Relaxed structures: AgZn3GaS5

In AgZn3GaS5, one Zn atom in 12 (site 4 of 6) was replaced by In or Tl. All runs used one cell of 40 atoms, in which the atoms and the lattice relaxed.

In substituting for Zn (site 4 of 6) in AgZn3GaS5 (P1), 1 in 12, spin-polarized, relaxed in r2SCAN:
40
Lattice="-6.3961 6.751 -0.0024 -6.3524 -6.6984 -0.0648 0.0644 -3.3182 9.6719" pbc="T T T"
S -5.509 -4.285 -0.038
S -2.572 0.034 0.027
Zn -9.615 2.455 0.007
S -8.719 0.32 0.326
S -8.694 -3.177 1.696
Zn -6.354 -3.248 1.84
Zn -6.334 3.476 1.847
S -8.681 3.579 1.807
Ga -3.152 -1.084 1.938
S -11.801 -1.061 1.989
Ga -9.508 -1.053 1.967
S -5.441 -1.111 2.053
Ag -3.235 -4.529 3.739
Zn -6.323 -6.735 3.833
S -5.753 -4.457 3.796
Ag -9.561 -4.371 3.796
S -2.322 -0.091 3.828
S -5.744 2.267 3.799
S -8.682 -0.139 3.89
Zn -6.343 -0.008 3.877
Ga -6.318 -3.368 5.729
S -11.874 -1.184 5.717
Zn -3.126 -1.193 5.717
Ga -6.453 3.363 5.676
S -2.337 -3.365 5.823
S -5.513 -1.175 5.796
Zn -9.486 -1.147 5.814
S -8.603 -3.299 5.91
S -5.467 -4.53 7.498
S -5.71 2.25 7.483
S -8.55 -6.924 7.553
Zn -6.236 -6.758 7.653
Zn -3.102 -4.463 7.737
Zn -6.396 0.029 7.691
S -8.74 0.059 7.675
In -9.509 -4.529 8.032
Ag -6.166 -3.267 9.577
Zn -3.154 -1.016 9.609
S -5.453 -0.822 9.604
Ag 0.039 -3.292 9.652

In substituting for Zn (site 4 of 6) in AgZn3GaS5 (P1), 1 in 12, spin-polarized, relaxed in PBEsol:
40
Lattice="-6.3529 6.6935 -0.0029 -6.3183 -6.6495 -0.0514 0.0524 -3.3015 9.6003" pbc="T T T"
S -5.485 -4.281 -0.027
S -2.528 0.032 0.029
Zn -9.558 2.419 0.009
S -8.662 0.292 0.307
S -8.648 -3.191 1.72
Zn -6.319 -3.235 1.837
Zn -6.298 3.43 1.844
S -8.63 3.51 1.818
Ga -3.135 -1.089 1.93
S -11.757 -1.063 1.964
Ga -9.464 -1.066 1.961
S -5.427 -1.101 2.018
Ag -3.213 -4.481 3.733
Zn -6.295 -6.691 3.813
Ag -9.515 -4.361 3.772
S -5.686 -4.438 3.765
S -2.314 -0.073 3.813
Zn -6.313 -0.014 3.846
S -5.682 2.237 3.779
S -8.641 -0.107 3.86
Ga -6.414 3.33 5.648
Ga -6.275 -3.343 5.683
S -11.805 -1.169 5.686
Zn -3.116 -1.182 5.68
S -8.563 -3.275 5.814
S -2.345 -3.348 5.781
Zn -9.434 -1.132 5.767
S -5.482 -1.15 5.754
S -8.511 -6.881 7.526
S -5.449 -4.487 7.48
S -5.683 2.23 7.477
Zn -6.204 -6.705 7.611
S -8.692 0.046 7.629
Zn -6.362 0.015 7.643
Zn -3.097 -4.434 7.691
In -9.445 -4.489 7.932
Ag -6.162 -3.257 9.521
S -5.439 -0.863 9.542
Ag 0.021 -3.272 9.593
Zn -3.15 -1.027 9.551

Tl substituting for Zn (site 4 of 6) in AgZn3GaS5 (P1), 1 in 12, spin-polarized, relaxed in r2SCAN:
40
Lattice="-6.3888 6.745 0.0054 -6.3732 -6.7191 -0.0327 0.027 -3.3393 9.7079" pbc="T T T"
Ag -6.421 -6.661 -0.006
S -5.522 -4.292 -0.014
Zn -9.624 2.426 0.042
S -2.596 0.013 0.053
S -8.713 0.312 0.431
S -8.71 -3.194 1.715
S -8.68 3.567 1.831
Zn -6.369 -3.273 1.874
Zn -6.334 3.459 1.88
S -11.819 -1.1 2.044
Ga -9.527 -1.079 2.036
Ga -3.171 -1.101 1.967
S -5.459 -1.13 2.088
S -5.755 -4.497 3.816
Ag -3.241 -4.514 3.753
Ag -9.609 -4.433 3.768
S -5.766 2.246 3.845
Zn -6.351 -6.771 3.884
S -8.706 -0.133 3.942
S -2.331 -0.118 3.86
Zn -6.364 -0.031 3.917
Ga -6.328 -3.382 5.731
Ga -6.47 3.334 5.732
S -8.595 -3.278 5.793
S -11.909 -1.23 5.783
S -5.524 -1.188 5.836
Zn -3.141 -1.213 5.755
S -2.364 -3.394 5.865
Zn -9.513 -1.159 5.853
S -5.518 -4.55 7.527
S -5.825 2.221 7.573
Zn -6.282 -6.784 7.708
S -2.217 -0.307 7.676
S -8.789 0.006 7.741
Zn -6.441 -0.015 7.738
Zn -3.145 -4.498 7.779
Tl -9.514 -4.508 8.022
Ag -6.207 -3.309 9.628
Zn -3.202 -1.059 9.658
S -5.498 -0.854 9.662

Tl substituting for Zn (site 4 of 6) in AgZn3GaS5 (P1), 1 in 12, spin-polarized, relaxed in PBEsol:
40
Lattice="-6.3441 6.6882 0.0034 -6.3351 -6.6686 -0.028 0.0234 -3.3173 9.6316" pbc="T T T"
Ag -6.386 -6.611 0.009
S -5.495 -4.289 -0.008
Zn -9.562 2.387 0.04
S -2.549 0.013 0.051
S -8.648 0.282 0.39
S -8.661 -3.206 1.731
S -8.628 3.499 1.837
Zn -6.332 -3.258 1.864
Zn -6.295 3.417 1.869
S -11.768 -1.095 2.008
Ga -9.474 -1.085 2.01
S -5.441 -1.12 2.048
Ga -3.151 -1.103 1.952
Ag -3.219 -4.471 3.746
Ag -9.55 -4.413 3.745
S -5.688 -4.471 3.783
S -2.322 -0.095 3.836
S -5.695 2.221 3.816
Zn -6.316 -6.722 3.855
S -8.656 -0.103 3.899
Zn -6.326 -0.033 3.88
Ga -6.279 -3.355 5.689
S -8.549 -3.25 5.705
S -11.827 -1.21 5.739
Zn -3.121 -1.199 5.711
Ga -6.423 3.307 5.695
S -2.364 -3.375 5.813
S -5.485 -1.163 5.788
Zn -9.451 -1.137 5.798
S -5.49 -4.504 7.509
S -2.201 -0.308 7.625
S -5.794 2.208 7.554
Zn -6.24 -6.728 7.656
Zn -3.13 -4.463 7.727
S -8.732 0.002 7.685
Zn -6.398 -0.023 7.682
Tl -9.455 -4.474 7.91
Ag -6.186 -3.288 9.571
Zn -3.185 -1.059 9.589
S -5.473 -0.888 9.589
